Computed properties of CuInNF (P3m1)

The starting structure is that of ZnO (P6_3mc), with O replaced by equal parts of N and F and Zn replaced by equal parts of Cu and In in one ordered arrangement.

The geometry is from r2SCAN (VASP, 520 eV cutoff) under symmetry constraints. Single-point runs followed with the hybrid HSEsol (VASP). Values from PBEsol (ABINIT) and the machine-learned potential PET-MAD-S 1.6 follow a separate relaxation.

Computing times, on virtual CPUs of a shared server
Method | k-points | One run
r2SCAN (VASP) | 9×9×5 | not given
r2SCAN (GPAW) | 9×9×5 | 2.3 min on 2 CPUs
PBEsol (ABINIT) | 9×9×5 | not given
MS2 (GPAW) | 9×9×5 | 2.1 min on 4 CPUs
HSEsol (VASP) | 5×5×3 | not given
PET-MAD-S 1.6 | n/a | under 1 s on 1 CPU
One run is the wall time to compute the 4-atom cell from scratch, at fixed geometry with those k-points, plus any analysis of its bands, orbitals and charges, which differs between methods.

A machine-learned potential finds that this structure, once disturbed, distorts and gains at least 81 meV per atom. The HSEsol k-mesh misses a band edge, which was reached by a step of 0.10 eV along the r2SCAN bands.

Property | r2SCAN | HSEsol | PBEsol | PET-MAD-S 1.6
Band gap (eV) | 0.14 | 1.06 | 0.00 | n/a
Formation energy (eV/atom) | −0.624 | n/a | −0.464 | −0.609
Volume per atom (Å³) | 15.26 | n/a | 15.17 | 15.24
Highest TO phonon at Γ (cm⁻¹) | n/a | n/a | n/a | 573

BLYP in the program VASP disagrees on the volume per atom, giving 16.72 Å³.

At 0 K, BLYP in the program VASP finds it unstable, with imaginary vibration at the zone centre (down to 105i cm⁻¹).

The crystal is trigonal (P3m1). Its primitive cell in fractional coordinates:
a, b, c = 3.578, 3.578, 5.504 Å; α, β, γ = 90°, 90°, 120°
N 0 0 0.895
F 0.6667 0.3333 0.357
Cu 0 0 0.5504
In 0.6667 0.3333 0.9583

In has 1 F at 2.19 and 3 N at 2.09 Å; Cu has 3 F at 2.32 and 1 N at 1.90 Å.